Tetragonal TaNiCu2 from first principles

TaNiCu2 was modelled from TaNiAl2 (P4/mmm) by replacing Al by Cu.

Method
The geometry is from r2SCAN (our DFT code, 500 eV cutoff) under symmetry constraints. Values from the hybrid HSE06 (our DFT code) follow a separate relaxation.

Computing times, on virtual CPUs of a shared AMD EPYC server
Method | k-points | One run
r2SCAN (our DFT code) | 12×12×5 | 21 s on 1 CPU
r2SCAN (our DFT code, second run) | 12×12×5 | 65 s on 1 CPU
HSE06 (our DFT code) | 10×10×4 | 60 s on 2 CPUs
HISS (our DFT code) | 10×10×4 | 55 s on 2 CPUs
One run is the wall time to compute the 4-atom cell from scratch, at fixed geometry with those k-points, plus any analysis of its bands, orbitals and charges, which differs between methods.

A machine-learned potential finds that this structure, once disturbed, distorts and gains at least 41 meV per atom. The properties listed below are for a state with no moment on Ni. The plasma energy is the unscreened one, from the bands' slopes on the Fermi surface, which was sampled on a fine grid of its own, and not on the k-mesh. It is not the plasmon's energy, which is shifted by transitions between bands. Among metals that have been measured, Drude fits to optical data mostly come within 10% of such values for simple and noble metals. They are up to about 40% lower for transition metals and their compounds, and lower still for strongly correlated ones. The mean over directions is a root mean square. Spin-orbit coupling can matter with Ta: in tests on metals with 5d elements, it lowered the plasma energy by 5% typically and 17% at most. The product ρλ of resistivity and mean free path follows from the Fermi surface alone, which was sampled on a fine grid of its own, and not on the k-mesh. It assumes one mean free path λ for all electrons, and gives neither ρ nor λ by itself. The smaller it is, the less resistivity a thin film's or wire's surfaces add. As a guide to real films it is rough: among metals that have been measured, fits to resistivity against thickness match it for some, and are larger for most, at times tenfold. The mean over directions is a harmonic one, and can be far from the value in any one direction: here the values in the basal plane and along c differ by a factor of up to 2.1. Spin-orbit coupling can matter with Ta: in tests on W and Pt, it raised ρλ by 10 to 25%. HSE06 tends to make a metal's bands too wide and its moments too large, so a GGA is often nearer to measurement.

Structure
The crystal is tetragonal (P4/mmm). Its primitive cell in POSCAR format:
TaNiCu2
1.0
2.8564 0 0
0 2.8564 0
0 0 6.2692
Cu Ni Ta
2 1 1
Direct
0.5 0.5 0.2875
0.5 0.5 0.7125
0 0 0.5
0 0 0

Stability
At 0 K, the hybrid HISS in our DFT code finds no imaginary vibration at the zone centre, though the machine-learned potential PET-OMat-S finds it unstable, with imaginary vibration in a supercell of 16 atoms (down to 74i cm⁻¹). In r2SCAN it is unstable against its elements.

Properties
Property | Method and value
Formation energy (eV/atom) | r2SCAN gives 0.095, HSE06 gives 0.175
Volume per atom (Å³) | r2SCAN gives 12.79, HSE06 gives 12.98
Drude plasma energy (mean over directions), in eV | r2SCAN gives 4.99
Resistivity times mean free path, ρλ (mean over directions), in 10⁻¹⁶ Ω m² | r2SCAN gives 9.41

It has no band gap in r2SCAN, and the states at the Fermi level are mainly Ta d and Ni d. It has none in HSE06 or HISS either. mBEEF in the program VASP has no result, as its relaxation didn't settle in 14 steps. The force field EAM has no result, as it relaxes the crystal to another structure.